Relaxed structures: FeCo2Ge4

Biaxial strain was applied to FeCo2Ge4 in the (001) plane. Positive strain is tensile. Indices refer to the conventional cell of the ordered crystal (C2/m). The atoms and the rest of the lattice relaxed, so that the only stress is the imposed one.

FeCo2Ge4 (C2/m), +0.8% biaxial strain in the (001) plane, spin-polarized, relaxed in PBEsol (VASP):
{"group": "C2/m", "cell": {"a": 12.21, "b": 3.025, "c": 5.979, "beta": 114.68}, "sites": [["Co", "4i", 0.2496, 0.5, 0.6965], ["Fe", "2a", 0, 0, 0], ["Ge", "4i", 0.0993, 0.5, 0.3153], ["Ge", "4i", 0.1502, 0, 0.8511]]}

FeCo2Ge4 (C2/m), +1.6% biaxial strain in the (001) plane, spin-polarized, relaxed in PBEsol (VASP):
{"group": "C2/m", "cell": {"a": 12.307, "b": 3.049, "c": 5.944, "beta": 114.68}, "sites": [["Co", "4i", 0.2498, 0, 0.3031], ["Fe", "2a", 0, 0, 0], ["Ge", "4i", 0.0999, 0.5, 0.3144], ["Ge", "4i", 0.1503, 0, 0.8502]]}

FeCo2Ge4 (C2/m), +2.4% biaxial strain in the (001) plane, spin-polarized, relaxed in PBEsol (VASP):
{"group": "C2/m", "cell": {"a": 12.404, "b": 3.073, "c": 5.904, "beta": 114.66}, "sites": [["Co", "4i", 0.2492, 0, 0.3031], ["Fe", "2a", 0, 0, 0], ["Ge", "4i", 0.1002, 0.5, 0.313], ["Ge", "4i", 0.1503, 0, 0.8492]]}

FeCo2Ge4 (C2/m), +2.4% biaxial strain in the (001) plane, other dimensions held, spin-polarized, relaxed in PBEsol (VASP):
{"group": "C2/m", "cell": {"a": 12.403, "b": 3.073, "c": 6.038, "beta": 115.18}, "sites": [["Co", "4i", 0.2491, 0.5, 0.697], ["Fe", "2a", 0, 0, 0], ["Ge", "4i", 0.1015, 0.5, 0.3115], ["Ge", "4i", 0.1502, 0, 0.8513]]}
